PdPt3Si4 (Cm)

This crystal was modelled from PtSi (Pnma) by replacing 25% of the Pt by Pd in an ordered pattern, then rearranging the Pd and Pt atoms into a pattern of space group Cm.

Structure relaxed by r2SCAN in our DFT code. Relaxed separately: PBEsol (our DFT code) and the machine-learned potential PET-OMat-S.

Computing times, on virtual CPUs of a shared AMD EPYC server
Method | k-points | One run
r2SCAN (our DFT code) | 6×6×6 | 2.6 min on 2 CPUs
r2SCAN (VASP) | 6×6×6 | not given
PBEsol (our DFT code) | 6×6×6 | 3.4 min on 1 CPU
rMS-RPBEl (VASP) | 6×6×6 | not given
rSCAN (VASP) | 6×6×6 | not given
HISS (our DFT code) | 6×6×6 | 2.8 min on 12 CPUs
HSE06 (our DFT code) | 6×6×6 | 2.7 min on 12 CPUs
PET-OMat-S | n/a | under 1 s on 1 CPU
One run is the wall time to compute the 16-atom cell from scratch, at fixed geometry with those k-points, plus any analysis of its bands, orbitals and charges, which differs between methods.

The density of states is a broadened average over interpolated bands, and can be 20% or more from the value at the Fermi level itself. The k-mesh alone can make changes of about 3% in the density of states, so its trend here is hardly resolved.

The crystal is monoclinic (Cm). Its primitive cell in fractional coordinates:
a, b, c = 6.645, 6.645, 6.972 Å; α, β, γ = 73.94°, 73.93°, 114.79°
Si 0.2569 0.0773 0.4158
Si 0.7518 0.5771 0.4211
Si 0.2459 0.4246 0.5796
Si 0.7458 0.9245 0.5796
Si 0.8291 0.5075 0.9201
Si 0.3224 0.0008 0.9201
Si 0.674 0.9951 0.081
Si 0.1721 0.4965 0.0814
Pd 0.2797 0.7776 0.6927
Pd 0.4674 0.4747 0.8079
Pt 0.771 0.2814 0.6976
Pt 0.2229 0.7205 0.309
Pt 0.7205 0.2181 0.309
Pt 0.0317 0.0294 0.1907
Pt 0.53 0.5277 0.1907
Pt 0.9739 0.975 0.8011

Property | Method and value
Formation energy (eV/atom) | r2SCAN gives −0.652, PBEsol gives −0.713, PET-OMat-S gives −0.635
Volume per atom (Å³) | r2SCAN gives 14.99, PBEsol gives 14.79, PET-OMat-S gives 15.26
Density of states within 0.4 eV of E_F (states/eV per atom) | r2SCAN gives 0.23, PBEsol gives 0.25

It has no band gap in r2SCAN. It has none in HISS or HSE06 either.

At 0 K, PET-OMat-S finds a vibration that is very soft or unstable. In r2SCAN another ordering, of space group P-1, lies 4 meV/atom lower.